Computed properties of RbAgH2Cl4 (I222)

RbAgH2Cl4 was built from RbAgH2Br4 (I222) by replacing Br by Cl.

The geometry is from r2SCAN (our DFT code, 500 eV cutoff) under symmetry constraints. Single-point runs followed with the hybrid HSE06 (VASP). Values from PBEsol (our DFT code) and the machine-learned potential MACE-MPA-0 follow a separate relaxation.

Computing times, on virtual CPUs of a shared AMD EPYC server
Method | k-points | One run
r2SCAN (our DFT code) | 5×5×5 | 41 s on 1 CPU
PBEsol (our DFT code) | 5×5×5 | 31 s on 1 CPU
mTASK (VASP) | 5×5×5 | not given
HSE06 (VASP) | 3×3×3 | not given
MN12-SX (VASP) | 3×3×3 | not given
HSE06+BSE (VASP) | 5×5×5 | not given
MACE-MPA-0 | n/a | under 1 s on 1 CPU
One run is the wall time to compute the 8-atom cell from scratch, at fixed geometry with those k-points, plus any analysis of its bands, orbitals and charges, which differs between methods. The time of a method with +BSE in its name includes its semilocal bands and screening, but not the run whose gap it borrows.

The crystal is orthorhombic (I222). Its primitive cell in POSCAR format:
RbAgH2Cl4
1.0
-2.9956 3.8054 4.1941
2.9956 -3.8054 4.1941
2.9956 3.8054 -4.1941
H Cl Rb Ag
2 4 1 1
Direct
0.6819 0.1819 0.5
0.3181 0.8181 0.5
0.1764 0.0069 0.5603
0.4466 0.6161 0.4397
0.8236 0.3839 0.8305
0.5534 0.9931 0.1695
0 0 0
0.5 0.5 0

Rb has 8 Cl at 3.35 to 3.40 Å; Ag has 4 Cl at 2.62 Å.

Property | Method and value
Band gap (eV) | r2SCAN gives 3.76, HSE06 gives 4.79, PBEsol gives 3.21
Formation energy (eV/atom) | r2SCAN gives −1.013, PBEsol gives −0.922, MACE-MPA-0 gives −0.995
Volume per atom (Å³) | r2SCAN gives 23.91, PBEsol gives 23.36, MACE-MPA-0 gives 26.01
Bulk modulus (GPa) | PBEsol gives 13
Harmonic-mean electron mass (m_e) | r2SCAN gives 0.482, PBEsol gives 0.454
Mean electronic permittivity | r2SCAN gives 2.73, PBEsol gives 2.93
Shear modulus (GPa) | PBEsol gives 6

In r2SCAN the gap is indirect; the valence edge is mainly Ag d and Cl p. mTASK in the program VASP disagrees on the harmonic-mean electron mass, giving 0.738 m_e. Excitons were added by the Bethe-Salpeter equation (HSE06+BSE, in VASP), on PBEsol bands moved rigidly to the gap of HSE06. In tests, such excitons' binding energies lay up to 35% above those of published calculations. The ions are held still. In a polar crystal their screening weakens the real binding, at times severalfold if it is well under 1 eV. The equation's k-mesh and limited bands can put its refractive index 5% off, or 10% near the absorption edge. HSE06's gap is often 1 to 3 eV too narrow in a wide-gap crystal, and about 1 eV in a thin film, which puts the excitons too low by as much, and an index up to 15% too high. In HSE06+BSE, the lowest direct exciton's binding energy is 1.37 eV, the lowest bright exciton's energy is 4.11 eV and the mean refractive index at 589 nm is 1.84. The binding energy counts from the smallest direct gap, and that exciton is dark or weak.

At 0 K, r2SCAN finds it unstable, with imaginary vibration at the zone centre (down to 29i cm⁻¹).